Tetragonal AsNbO4 from first principles

AsNbO4 was derived from BiNbO4 (I41/a) by replacing Bi by As.

Structure relaxed by r2SCAN in our DFT code. Also run on that structure: the hybrid HSE06 (our DFT code). Relaxed separately: PBEsol (our DFT code).

Computing times, on virtual CPUs of a shared AMD EPYC server
Method | k-points | One run
r2SCAN (our DFT code) | 9×9×9 | 1.8 min on 1 CPU
r2SCAN (VASP) | 9×9×9 | not given
PBEsol (our DFT code) | 9×9×9 | 84 s on 1 CPU
r2SCAN+rVV10 (our DFT code) | 9×9×9 | 59 s on 1 CPU
HSE06 (our DFT code) | 5×5×5 | 62 s on 2 CPUs
Hartree-Fock (our DFT code) | 5×5×5 | 2.1 min on 2 CPUs
One run is the wall time to compute the 12-atom cell from scratch, at fixed geometry with those k-points, plus any analysis of its bands, orbitals and charges, which differs between methods.

A machine-learned potential finds that this structure, once disturbed, distorts and gains at least 153 meV per atom.

The crystal is tetragonal (I41/a). Its primitive cell in fractional coordinates:
a, b, c = 6.402, 6.402, 6.402 Å; α, β, γ = 133.76°, 133.76°, 67.47°
O 0.091 0.0492 0.4602
O 0.659 0.2008 0.0398
O 0.7992 0.839 0.4583
O 0.9508 0.411 0.0417
O 0.589 0.6307 0.5398
O 0.161 0.6193 0.9602
O 0.3807 0.341 0.5417
O 0.3693 0.909 0.9583
Nb 0.25 0.75 0.5
Nb 0.5 0.5 0
As 0.75 0.25 0.5
As 0 0 0

Property | Method and value
Band gap (eV) | r2SCAN gives 1.93, HSE06 gives 2.69, PBEsol gives 1.63
Formation energy (eV/atom) | r2SCAN gives −1.902, PBEsol gives −1.877
Volume per atom (Å³) | r2SCAN gives 11.22, PBEsol gives 10.98
Harmonic-mean electron mass (m_e) | r2SCAN gives 0.763, PBEsol gives 0.701

In r2SCAN the gap is indirect; the valence edge is mainly O p and As s; the conduction edge is mainly Nb d. Hartree-Fock typically makes a semiconductor's gap 5.9 eV too wide. Hartree-Fock in our DFT code disagrees on the band gap, giving 9.68 eV. The machine-learned potential SevenNet-0 disagrees on the volume per atom, giving 12.18 Å³.

At 0 K, PBEsol finds it unstable, with imaginary vibration at the zone centre (down to 166i cm⁻¹).